Crystal record: Pt12Sn3Pb (Im-3m)

This crystal was derived from Pt3Sn (Pm-3m) by replacing 25% of the Sn by Pb in an ordered pattern.

r2SCAN: meta-GGA DFT (VASP), gave the structure
PET-OMAD-S: machine-learned potential, relaxed for itself
vdW-DF2: plane-wave DFT (VASP), relaxed for itself

Computing times, on virtual CPUs of a shared Intel Xeon server
Method | k-points | One run
r2SCAN (VASP) | 6×6×6 | 3.6 min on 2 CPUs
vdW-DF2 (VASP) | 6×6×6 | 3.7 min on 6 CPUs
PET-OMAD-S | n/a | under 1 s on 1 CPU
One run is the wall time to compute the 16-atom cell from scratch, at fixed geometry with those k-points, plus any analysis of its bands, orbitals and charges, which differs between methods.

vdW-DF2 is the second nonlocal van der Waals functional, made for molecules. The density of states is a broadened average over interpolated bands, and can be 20% or more from the value at the Fermi level itself.

Formation energy (eV/atom): r2SCAN gives −0.322, PET-OMAD-S gives −0.323, vdW-DF2 gives −0.196
Volume per atom (Å³): r2SCAN gives 16.57, PET-OMAD-S gives 16.24, vdW-DF2 gives 18.94
Bulk modulus (GPa): PET-OMAD-S gives 199
Density of states within 0.4 eV of E_F (states/eV per atom): r2SCAN gives 0.32, vdW-DF2 gives 0.44

It has no band gap in r2SCAN, and the states at the Fermi level are mainly Pt d.

At 0 K, PET-OMAD-S finds no imaginary vibration at the zone centre.

The crystal is cubic (Im-3m). Its primitive cell in POSCAR format:
Pt12Sn3Pb
1.0
4.0472 4.0472 4.0472
-4.0472 4.0472 -4.0472
-4.0472 -4.0472 4.0472
Pb Sn Pt
1 3 12
Direct
0 0 0
0 0.5 0.5
0.5 0 0.5
0.5 0.5 0
0.5052 0.2526 0.2526
0.4948 0.7474 0.7474
0 0.2526 0.7474
0 0.7474 0.2526
0.2526 0.7474 0
0.2526 0.2526 0.5052
0.7474 0.7474 0.4948
0.7474 0.2526 0
0.2526 0 0.7474
0.2526 0.5052 0.2526
0.7474 0 0.2526
0.7474 0.4948 0.7474